Relaxed structures: Ta5Mo

In Ta5Mo, every Mo atom was replaced by Cr, Nb or W. Each began in the structure of Ta5Mo, and the atoms and the lattice relaxed within its symmetry.

Ta5Mo (P-3m1), relaxed in PBEsol (VASP):
{"group": "P-3m1", "cell": {"a": 4.606, "c": 5.626}, "sites": [["Mo", "1b", 0, 0, 0.5], ["Ta", "1a", 0, 0, 0], ["Ta", "2d", "1/3", "2/3", 0.1579], ["Ta", "2d", "1/3", "2/3", 0.6572]]}

Ta5Mo (P-3m1), relaxed in BEEF-vdW (VASP):
{"group": "P-3m1", "cell": {"a": 4.662, "c": 5.703}, "sites": [["Mo", "1b", 0, 0, 0.5], ["Ta", "1a", 0, 0, 0], ["Ta", "2d", "1/3", "2/3", 0.156], ["Ta", "2d", "1/3", "2/3", 0.6562]]}

Ta5Cr (P-3m1), relaxed in PBEsol (VASP):
{"group": "P-3m1", "cell": {"a": 4.542, "c": 5.586}, "sites": [["Cr", "1b", 0, 0, 0.5], ["Ta", "1a", 0, 0, 0], ["Ta", "2d", "1/3", "2/3", 0.1621], ["Ta", "2d", "1/3", "2/3", 0.6537]]}

Ta5Cr (P-3m1), relaxed in BEEF-vdW (VASP):
{"group": "P-3m1", "cell": {"a": 4.602, "c": 5.659}, "sites": [["Cr", "1b", 0, 0, 0.5], ["Ta", "1a", 0, 0, 0], ["Ta", "2d", "1/3", "2/3", 0.1594], ["Ta", "2d", "1/3", "2/3", 0.6523]]}

Ta5Nb (P-3m1), relaxed in r2SCAN (VASP):
{"group": "P-3m1", "cell": {"a": 4.683, "c": 5.715}, "sites": [["Nb", "1b", 0, 0, 0.5], ["Ta", "1a", 0, 0, 0], ["Ta", "2d", "1/3", "2/3", 0.1589], ["Ta", "2d", "1/3", "2/3", 0.6613]]}

Ta5Nb (P-3m1), relaxed in BEEF-vdW (VASP):
{"group": "P-3m1", "cell": {"a": 4.704, "c": 5.743}, "sites": [["Nb", "1b", 0, 0, 0.5], ["Ta", "1a", 0, 0, 0], ["Ta", "2d", "1/3", "2/3", 0.1594], ["Ta", "2d", "1/3", "2/3", 0.6616]]}

Ta5W (P-3m1), relaxed in r2SCAN (VASP):
{"group": "P-3m1", "cell": {"a": 4.641, "c": 5.686}, "sites": [["Ta", "1a", 0, 0, 0], ["Ta", "2d", "1/3", "2/3", 0.1593], ["Ta", "2d", "1/3", "2/3", 0.6584], ["W", "1b", 0, 0, 0.5]]}

Ta5W (P-3m1), relaxed in PBEsol (VASP):
{"group": "P-3m1", "cell": {"a": 4.608, "c": 5.638}, "sites": [["Ta", "1a", 0, 0, 0], ["Ta", "2d", "1/3", "2/3", 0.1616], ["Ta", "2d", "1/3", "2/3", 0.6598], ["W", "1b", 0, 0, 0.5]]}

Ta5W (P-3m1), relaxed in BEEF-vdW (VASP):
{"group": "P-3m1", "cell": {"a": 4.664, "c": 5.71}, "sites": [["Ta", "1a", 0, 0, 0], ["Ta", "2d", "1/3", "2/3", 0.1603], ["Ta", "2d", "1/3", "2/3", 0.6591], ["W", "1b", 0, 0, 0.5]]}
